Relaxed structures: Ga5PAs4

In Ga5PAs4, every Ga atom was replaced by Al or In. Each began in the structure of Ga5PAs4, and the atoms and the lattice relaxed within its symmetry.

In5PAs4 (R3m), relaxed in PBEsol (VASP):
{"group": "R3m", "cell": {"a": 4.28, "c": 52.344}, "sites": [["As", "3a", 0, 0, 0.149], ["As", "3a", 0, 0, 0.3511], ["As", "3a", 0, 0, 0.5497], ["As", "3a", 0, 0, 0.9504], ["In", "3a", 0, 0, 0.0007], ["In", "3a", 0, 0, 0.1993], ["In", "3a", 0, 0, 0.4015], ["In", "3a", 0, 0, 0.6], ["In", "3a", 0, 0, 0.7985], ["P", "3a", 0, 0, 0.7498]]}

Al5PAs4 (Cm), held on the lattice of Ga5PAs4, relaxed in PBEsol (VASP):
{"group": "Cm", "cell": {"a": 6.88, "b": 3.972, "c": 16.365, "beta": 98.06}, "sites": [["Al", "2a", 0.0983, 0.5, 0.7953], ["Al", "2a", 0.2015, 0, 0.6047], ["Al", "2a", 0.3008, 0.5, 0.4023], ["Al", "2a", 0.4001, 0, 0.2], ["Al", "2a", 0.4992, 0.5, 0.9977], ["As", "2a", 0.0497, 0, 0.1487], ["As", "2a", 0.1488, 0.5, 0.9464], ["As", "2a", 0.3511, 0.5, 0.5533], ["As", "2a", 0.4504, 0, 0.351], ["P", "2a", 0.2501, 0, 0.7506]]}
